Relaxed structures: In2PAs

A uniaxial stress strained In2PAs along [001]. Positive strain is tensile. The atoms and the rest of the lattice relaxed, so that the only stress is the imposed one.

In2PAs (I-42d), +0.5% uniaxial strain along [001], relaxed in PBE (Quantum ESPRESSO):
{"group": "I-42d", "cell": {"a": 6.061, "c": 12.188}, "sites": [["As", "4b", 0, 0, 0.5], ["In", "8d", 0.2383, 0.75, 0.125], ["P", "4a", 0, 0, 0]]}

In2PAs (I-42d), +1% uniaxial strain along [001], relaxed in PBE (Quantum ESPRESSO):
{"group": "I-42d", "cell": {"a": 6.051, "c": 12.248}, "sites": [["As", "4b", 0, 0, 0.5], ["In", "8d", 0.2383, 0.75, 0.125], ["P", "4a", 0, 0, 0]]}

In2PAs (I-42d), +1.5% uniaxial strain along [001], relaxed in PBE (Quantum ESPRESSO):
{"group": "I-42d", "cell": {"a": 6.041, "c": 12.309}, "sites": [["As", "4b", 0, 0, 0.5], ["In", "8d", 0.2383, 0.75, 0.125], ["P", "4a", 0, 0, 0]]}

In2PAs (I-42d), +1.5% uniaxial strain along [001], other dimensions held, relaxed in PBE (Quantum ESPRESSO):
{"group": "I-42d", "cell": {"a": 6.072, "c": 12.309}, "sites": [["As", "4b", 0, 0, 0.5], ["In", "8d", 0.2384, 0.75, 0.125], ["P", "4a", 0, 0, 0]]}
